Crystal record: IrCoSi2 (P4/mmm)

The starting structure is that of CoSi (Pm-3m), with 1/2 of the Co replaced by Ir in one ordered arrangement.

How was it computed?
We optimised the atoms and lattice with plane-wave PBE in Quantum ESPRESSO, keeping the symmetry. For comparison we relaxed it with the machine-learned potential PET-OMat-S, TPSS (VASP) and PBEsol (VASP).

Computing times, on virtual CPUs of a shared server
Method | k-points | One run
PBE (Quantum ESPRESSO) | 13×13×7 | 2.3 min on 1 CPU
PBEsol (VASP) | 13×13×7 | not given
TPSS (VASP) | 13×13×7 | not given
PET-OMat-S | n/a | under 1 s on 1 CPU
One run is the wall time to compute the 4-atom cell from scratch, at fixed geometry with those k-points, plus any analysis of its bands, orbitals and charges, which differs between methods.

A machine-learned potential finds that this structure, once disturbed, distorts and gains at least 88 meV per atom. The density of states is a broadened average over interpolated bands, and can be 20% or more from the value at the Fermi level itself. The properties listed below are for a state with no moment on Co. The Fermi velocity is from interpolated bands, which at times puts it 10 to 20% too low.

Where are the atoms?
The crystal is tetragonal (P4/mmm). Its primitive cell in extended XYZ format, in Å:
4
Lattice="2.8985 0 0 0 2.8985 0 0 0 5.747" pbc="T T T"
Si 1.449 1.449 4.152
Si 1.449 1.449 1.595
Co 0 0 2.874
Ir 0 0 0

What does the calculation predict?
Property | Method and value
Formation energy (eV/atom) | PBE gives −0.334, PET-OMat-S gives −0.359, TPSS gives −0.428, PBEsol gives −0.458
Volume per atom (Å³) | PBE gives 12.07, PET-OMat-S gives 12.12, TPSS gives 11.83, PBEsol gives 11.76
Bulk modulus (GPa) | PET-OMat-S gives 218
Density of states at E_F (states/eV per atom) | PBE gives 0.78, TPSS gives 0.70, PBEsol gives 0.71
Shear modulus (GPa) | PET-OMat-S gives 49
Highest phonon at Γ (cm⁻¹) | PBE gives 432, PET-OMat-S gives 412, PBEsol gives 454
Mean Fermi velocity (10⁵ m/s) | PBE gives 3.1, TPSS gives 3.3, PBEsol gives 3.3

It has no band gap in PBE, and the states at the Fermi level are mainly Co d and Ir d.

What is known of its stability?
At 0 K, PBE finds no imaginary vibration at the zone centre, though PET-OMat-S finds it unstable, with imaginary vibration in a supercell of 16 atoms (down to 90i cm⁻¹).